Computed properties of MgLaLuO4 (I4mm)

The starting structure is that of MgLa2O4 (I4/mmm), with 1/2 of the La replaced by Lu in one ordered arrangement.

How was it computed?
VASP relaxed the cell in PBEsol, with PBE PAW potentials (O, Mg, La, Lu_3), a 520 eV cutoff, Gaussian smearing of 0.02 eV. That geometry also served for the hybrid PBE0@PBE (GPAW). A copy was also relaxed with the machine-learned potential SevenNet-0.

A machine-learned potential finds that this structure, once disturbed, distorts and gains at least 82 meV per atom. PBEsol (VASP): With the Lu_3 pseudopotential, Lu's bonds to O and F come out up to about 1% shorter than in all-electron runs with the same functional, and volumes up to 4% smaller.

What does the calculation predict?
Property | Method and value
Band gap (eV) | PBEsol gives 2.81, PBE0@PBE gives 5.37
Formation energy (eV/atom) | PBEsol gives −3.221, SevenNet-0 gives −3.126
Volume per atom (Å³) | PBEsol gives 12.29, SevenNet-0 gives 12.83
Harmonic-mean electron mass (m_e) | PBEsol gives 0.542
Mean electronic permittivity | PBEsol gives 4.62
Highest TO phonon at Γ (cm⁻¹) | PBEsol gives 813, SevenNet-0 gives 759

In PBEsol the gap is indirect; the valence edge is mainly O p; the conduction edge is mainly La d and Lu d.

What is known of its stability?
At 0 K, PBEsol finds it unstable, with imaginary vibration at the zone centre (down to 125i cm⁻¹).

Where are the atoms?
data_MgLaLuO4
_symmetry_space_group_name_H-M 'I4mm'
_symmetry_Int_Tables_number 107
_cell_length_a 3.799
_cell_length_b 3.799
_cell_length_c 11.922
_cell_angle_alpha 90
_cell_angle_beta 90
_cell_angle_gamma 90
loop_
_atom_site_label
_atom_site_fract_x
_atom_site_fract_y
_atom_site_fract_z
O1 0 0.5 0.0097
O2 0 0 0.1759
O3 0 0 0.8119
Mg1 0 0 0.0047
La1 0 0 0.358
Lu1 0 0 0.63

Computing times, on virtual CPUs of a shared server
Method | k-points | One run
PBEsol (VASP) | 7×7×7 | not given
MS2 (GPAW) | 7×7×7 | 19 min on 8 CPUs
PBE0@PBE (GPAW) | 4×4×4 | 7.5 min on 4 CPUs
SevenNet-0 | n/a | under 1 s on 1 CPU
One run is the wall time to compute the 7-atom cell from scratch, at fixed geometry with those k-points, plus any analysis of its bands, orbitals and charges, which differs between methods.